Relaxed structures: V2Pd3

Films of V2Pd3 with (110) faces were cut to different thicknesses. Each has the bulk's composition, and bare surfaces. Indices refer to the conventional cell of the ordered crystal (I4/mmm). On the cubic axes of the simpler crystal in which V and Pd aren't told apart, (110) is of the type {100}. The in-plane lattice was held at the bulk's, and all atoms relaxed.

The (110) surface of V2Pd3 (I4/mmm), 3.8 Å film, relaxed in r2SCAN:
10
Lattice="3.8066 0 0 -1.9033 9.7119 0 0 0 14.8933" pbc="T T F"
Pd 1.903 0 6.53
Pd 1.903 3.796 6.483
Pd 0 5.916 6.483
V 0 1.964 6.702
V 1.903 7.748 6.702
V 1.903 1.964 8.191
V 0 7.748 8.191
Pd 0 0 8.364
Pd 0 3.796 8.41
Pd 1.903 5.916 8.41

The (110) surface of V2Pd3 (I4/mmm), 3.8 Å film, relaxed in PBEsol:
10
Lattice="3.7865 0 0 -1.8932 9.6152 0 0 0 14.8933" pbc="T T F"
Pd 1.893 0 6.544
Pd 1.893 3.761 6.497
Pd 0 5.854 6.497
V 0 1.946 6.685
V 1.893 7.67 6.685
V 1.893 1.946 8.208
V 0 7.67 8.208
Pd 0 0 8.349
Pd 0 3.761 8.396
Pd 1.893 5.854 8.396

The (110) surface of V2Pd3 (I4/mmm), 5.7 Å film, relaxed in r2SCAN:
15
Lattice="3.8066 0 0 -1.9033 9.7119 0 0 0 16.7865" pbc="T T F"
Pd 1.903 3.691 6.394
Pd 0 6.021 6.394
Pd 1.903 0 6.525
V 0 2.006 6.749
V 1.903 7.706 6.749
Pd 0 0 8.393
V 1.903 1.962 8.393
Pd 0 3.876 8.393
Pd 1.903 5.836 8.393
V 0 7.75 8.393
V 0 2.006 10.038
V 1.903 7.706 10.038
Pd 1.903 0 10.262
Pd 1.903 3.691 10.392
Pd 0 6.021 10.392

The (110) surface of V2Pd3 (I4/mmm), 5.7 Å film, relaxed in PBEsol:
15
Lattice="3.7865 0 0 -1.8932 9.6152 0 0 0 16.7865" pbc="T T F"
Pd 1.893 3.685 6.43
Pd 0 5.93 6.43
Pd 1.893 0 6.542
V 0 1.98 6.731
V 1.893 7.635 6.731
Pd 0 0 8.393
V 1.893 1.94 8.393
Pd 0 3.832 8.393
Pd 1.893 5.783 8.393
V 0 7.675 8.393
V 0 1.98 10.055
V 1.893 7.635 10.055
Pd 1.893 0 10.245
Pd 1.893 3.685 10.357
Pd 0 5.93 10.357

The (110) surface of V2Pd3 (I4/mmm), 7.6 Å film, spin-polarized, relaxed in r2SCAN (doubtful):
20
Lattice="3.8066 0 0 -1.9033 9.7119 0 0 0 18.6798" pbc="T T F"
V 0 1.989 6.397
Pd 1.903 3.78 6.39
Pd 0 5.932 6.39
V 1.903 7.723 6.397
Pd 1.903 0 6.45
Pd 0 3.778 8.34
Pd 1.903 5.933 8.34
Pd 0 0 8.366
V 1.903 1.936 8.375
V 0 7.776 8.375
Pd 1.903 0 10.314
V 0 1.936 10.305
Pd 1.903 3.778 10.34
Pd 0 5.933 10.34
V 1.903 7.776 10.305
Pd 0 0 12.23
V 1.903 1.989 12.283
Pd 0 3.78 12.289
Pd 1.903 5.932 12.289
V 0 7.723 12.283

The (110) surface of V2Pd3 (I4/mmm), 7.6 Å film, spin-polarized, relaxed in PBEsol:
20
Lattice="3.7865 0 0 -1.8932 9.6152 0 0 0 18.6798" pbc="T T F"
Pd 1.893 3.681 6.431
Pd 0 5.934 6.431
Pd 1.893 0 6.545
V 0 1.954 6.65
V 1.893 7.662 6.65
Pd 0 0 8.388
V 1.893 1.938 8.431
Pd 0 3.791 8.353
Pd 1.893 5.825 8.353
V 0 7.677 8.431
V 0 1.938 10.249
V 1.893 7.677 10.249
Pd 1.893 0 10.292
Pd 1.893 3.791 10.326
Pd 0 5.825 10.326
V 1.893 1.954 12.029
V 0 7.662 12.029
Pd 0 0 12.134
Pd 0 3.681 12.249
Pd 1.893 5.934 12.249
